Relaxed structures: MgO2

The crystal structure of MgO2 was changed from Pa-3 to R-3m, rutile, fluorite or anatase. The composition was held, and the atoms and the lattice relaxed within each structure's symmetry.

MgO2 (Pa-3), relaxed in PBE (Quantum ESPRESSO):
{"group": "Pa-3", "cell": {"a": 4.9}, "sites": [["Mg", "4a", 0, 0, 0], ["O", "8c", 0.0889, 0.5889, 0.9111]]}

MgO2 (R-3m), relaxed in PBE (Quantum ESPRESSO):
{"group": "R-3m", "cell": {"a": 3.208, "c": 10.479}, "sites": [["Mg", "3a", 0, 0, 0], ["O", "6c", 0, 0, 0.4286]]}

MgO2 (P42/mnm), unstable to distortion according to a learned potential, relaxed in PBE (Quantum ESPRESSO):
{"group": "P4_2/mnm", "cell": {"a": 4.764, "c": 3.118}, "sites": [["Mg", "2a", 0, 0, 0], ["O", "4f", 0.2039, 0.7961, 0.5]]}

MgO2 (Fm-3m), unstable to distortion according to a learned potential, relaxed in PBE (Quantum ESPRESSO):
{"group": "Fm-3m", "cell": {"a": 4.965}, "sites": [["Mg", "4a", 0, 0, 0], ["O", "8c", 0.25, 0.25, 0.25]]}

MgO2 (I41/amd), unstable to distortion according to a learned potential, relaxed in PBE (Quantum ESPRESSO):
{"group": "I4_1/amd", "origin": 2, "cell": {"a": 3.955, "c": 9.806}, "sites": [["Mg", "4a", 0, 0.25, 0.875], ["O", "8e", 0, 0.25, 0.0965]]}
